Relaxed structures: Ge5SiN8

One point defect at a time was put into Ge5SiN8: Ge vacancy (site 3 of 5); Cu interstitial. The perfect cell has 28 atoms. Its lattice was held, and the atoms relaxed.

A neutral Ge vacancy (site 3 of 5) in Ge5SiN8 (Pm), 28-atom cell, spin-polarized, relaxed in r2SCAN (VASP):
27
Lattice="0 -6.1037 0 7.9657 0 0.005 -3.9785 3.0518 6.9181" pbc="T T T"
N 2.624 -4.578 0.203
N 2.857 -1.526 0.262
Ge 2.574 -3.061 1.199
Ge 2.574 0.009 1.199
Ge 5.649 -3.053 1.624
Ge 5.649 0.001 1.624
N 6.525 -4.578 2.077
N 6.504 -1.526 2.127
N 1.066 -3.05 2.24
N 1.066 -0.002 2.24
N 3.987 -3.074 2.376
N 3.987 0.023 2.376
Ge 0.234 -4.578 2.79
Ge 0.239 -1.526 2.773
Si 3.733 -3.072 4.08
Si 3.733 0.02 4.08
N 2.924 -1.526 4.526
N 2.927 1.526 4.511
N 0.002 -1.526 4.594
N -0.038 1.526 4.613
N -2.798 -2.942 5.004
N -2.798 -0.109 5.004
Ge -1.698 -1.526 5.315
Ge 1.477 -1.526 5.716
Ge 1.473 1.526 5.691
N 1.532 -3.055 6.703
N 1.532 0.003 6.703

A neutral Ge vacancy (site 3 of 5) in Ge5SiN8 (Pm), 28-atom cell, spin-polarized, relaxed in PBEsol (GPAW):
27
Lattice="0 -6.1344 0 8.0084 0 0.0033 -4.0014 3.0672 6.9542" pbc="T T T"
N 2.661 -1.534 0.134
N 2.609 -4.601 0.199
Ge 2.587 -3.043 1.17
Ge 2.587 -0.024 1.17
Ge 5.678 -3.068 1.679
Ge 5.678 0.001 1.679
N 6.575 -4.601 2.102
N 6.562 -1.534 2.143
N 1.1 -3.069 2.28
N 1.1 0.001 2.28
N 3.985 -3.088 2.391
N 3.985 0.021 2.391
Ge 0.246 -4.601 2.838
Ge 0.265 -1.534 2.814
Si 3.744 -3.065 4.11
Si 3.744 -0.002 4.11
N 0.007 -1.534 4.638
N 2.903 -1.534 4.564
N 2.983 1.534 4.613
N 0.004 1.534 4.664
N -2.716 -2.967 4.848
N -2.716 -0.1 4.848
Ge -1.707 -1.534 5.337
Ge 1.471 -1.534 5.772
Ge 1.488 1.534 5.762
N 1.502 -3.069 6.784
N 1.502 0.001 6.784
